Relaxed structures: Ta2Nb2VN5

In Ta2Nb2VN5, every V atom was replaced by Ti or Cr. Each began in the structure of Ta2Nb2VN5, and the atoms and the lattice relaxed within its symmetry.

Ta2Nb2TiN5 (P-6m2), relaxed in PBEsol (Quantum ESPRESSO):
{"group": "P-6m2", "cell": {"a": 2.92, "c": 14.12}, "sites": [["N", "1d", "1/3", "2/3", 0.5], ["N", "2h", "1/3", "2/3", 0.0973], ["N", "2h", "1/3", "2/3", 0.2973], ["Nb", "2i", "2/3", "1/3", 0.3987], ["Ta", "2i", "2/3", "1/3", 0.1956], ["Ti", "1e", "2/3", "1/3", 0]]}

Ta2Nb2CrN5 (P-6m2), spin-polarized, relaxed in PBEsol (Quantum ESPRESSO):
{"group": "P-6m2", "cell": {"a": 2.899, "c": 13.965}, "sites": [["Cr", "1e", "2/3", "1/3", 0], ["N", "1d", "1/3", "2/3", 0.5], ["N", "2h", "1/3", "2/3", 0.0911], ["N", "2h", "1/3", "2/3", 0.294], ["Nb", "2i", "2/3", "1/3", 0.3973], ["Ta", "2i", "2/3", "1/3", 0.1913]]}
